Relaxed structures: Ti2V2AlN3

Hydrostatic pressure was applied to Ti2V2AlN3. The atoms and the lattice relaxed at each pressure.

Ti2V2AlN3 (P63mc), relaxed in PBE (VASP):
{"group": "P6_3mc", "cell": {"a": 2.96, "c": 22.949}, "sites": [["Al", "2b", "1/3", "2/3", 0.2473], ["N", "2a", 0, 0, 0.4993], ["N", "2b", "1/3", "2/3", 0.6072], ["N", "2b", "1/3", "2/3", 0.8948], ["Ti", "2a", 0, 0, 0.3477], ["Ti", "2b", "1/3", "2/3", 0.0548], ["V", "2a", 0, 0, 0.1532], ["V", "2b", "1/3", "2/3", 0.4456]]}

Ti2V2AlN3 (P63mc), at 4 GPa, relaxed in PBE (VASP):
{"group": "P6_3mc", "cell": {"a": 2.942, "c": 22.795}, "sites": [["Al", "2b", "1/3", "2/3", 0.2473], ["N", "2a", 0, 0, 0.4993], ["N", "2b", "1/3", "2/3", 0.6075], ["N", "2b", "1/3", "2/3", 0.8946], ["Ti", "2a", 0, 0, 0.347], ["Ti", "2b", "1/3", "2/3", 0.0549], ["V", "2a", 0, 0, 0.1538], ["V", "2b", "1/3", "2/3", 0.4454]]}

Ti2V2AlN3 (P63mc), at 8 GPa, relaxed in PBE (VASP):
{"group": "P6_3mc", "cell": {"a": 2.926, "c": 22.657}, "sites": [["Al", "2b", "1/3", "2/3", 0.2474], ["N", "2a", 0, 0, 0.4993], ["N", "2b", "1/3", "2/3", 0.6078], ["N", "2b", "1/3", "2/3", 0.8943], ["Ti", "2a", 0, 0, 0.3464], ["Ti", "2b", "1/3", "2/3", 0.055], ["V", "2a", 0, 0, 0.1543], ["V", "2b", "1/3", "2/3", 0.4453]]}

Ti2V2AlN3 (P63mc), at 12 GPa, relaxed in PBE (VASP):
{"group": "P6_3mc", "cell": {"a": 2.911, "c": 22.531}, "sites": [["Al", "2b", "1/3", "2/3", 0.2475], ["N", "2a", 0, 0, 0.4993], ["N", "2b", "1/3", "2/3", 0.6081], ["N", "2b", "1/3", "2/3", 0.8941], ["Ti", "2a", 0, 0, 0.3459], ["Ti", "2b", "1/3", "2/3", 0.0551], ["V", "2a", 0, 0, 0.1548], ["V", "2b", "1/3", "2/3", 0.4452]]}
